Relaxed structures: PtAuIn2Ge2

A uniaxial stress strained PtAuIn2Ge2 along [11-20]. Positive strain is tensile. Indices refer to the conventional cell of the ordered crystal (R-3m). The atoms and the rest of the lattice relaxed, so that the only stress is the imposed one.

PtAuIn2Ge2 (R-3m), relaxed in PBE (GPAW):
{"group": "R-3m", "cell": {"a": 4.374, "c": 23.925}, "sites": [["Au", "3b", 0, 0, 0.5], ["Ge", "6c", 0, 0, 0.3698], ["In", "6c", 0, 0, 0.1155], ["Pt", "3a", 0, 0, 0]]}

PtAuIn2Ge2 (R-3m), -1.6% uniaxial strain along [11-20], relaxed in PBE (GPAW):
{"group": "C2/m", "cell": {"a": 7.631, "b": 4.304, "c": 8.421, "beta": 107.31}, "sites": [["Au", "2d", 0, 0.5, 0.5], ["Ge", "4i", 0.1325, 0.5, 0.8905], ["In", "4i", 0.1187, 0, 0.3444], ["Pt", "2a", 0, 0, 0]]}

PtAuIn2Ge2 (R-3m), -0.8% uniaxial strain along [11-20], relaxed in PBE (GPAW):
{"group": "C2/m", "cell": {"a": 7.605, "b": 4.339, "c": 8.393, "beta": 107.44}, "sites": [["Au", "2d", 0, 0.5, 0.5], ["Ge", "4i", 0.1314, 0.5, 0.8906], ["In", "4i", 0.1172, 0, 0.3455], ["Pt", "2a", 0, 0, 0]]}

PtAuIn2Ge2 (R-3m), +0.8% uniaxial strain along [11-20], relaxed in PBE (GPAW):
{"group": "C2/m", "cell": {"a": 7.548, "b": 4.409, "c": 8.34, "beta": 107.65}, "sites": [["Au", "2d", 0, 0.5, 0.5], ["Ge", "4i", 0.1291, 0.5, 0.8908], ["In", "4i", 0.1138, 0, 0.3472], ["Pt", "2a", 0, 0, 0]]}

PtAuIn2Ge2 (R-3m), +1.6% uniaxial strain along [11-20], relaxed in PBE (GPAW):
{"group": "C2/m", "cell": {"a": 7.526, "b": 4.444, "c": 8.307, "beta": 107.71}, "sites": [["Au", "2d", 0, 0.5, 0.5], ["Ge", "4i", 0.1282, 0.5, 0.8909], ["In", "4i", 0.1123, 0, 0.348], ["Pt", "2a", 0, 0, 0]]}

PtAuIn2Ge2 (R-3m), +1.6% uniaxial strain along [11-20], other dimensions held, relaxed in PBE (GPAW):
{"group": "C2/m", "cell": {"a": 7.576, "b": 4.444, "c": 8.366, "beta": 107.57}, "sites": [["Au", "2d", 0, 0.5, 0.5], ["Ge", "4i", 0.1294, 0.5, 0.8924], ["In", "4i", 0.1133, 0, 0.3471], ["Pt", "2a", 0, 0, 0]]}
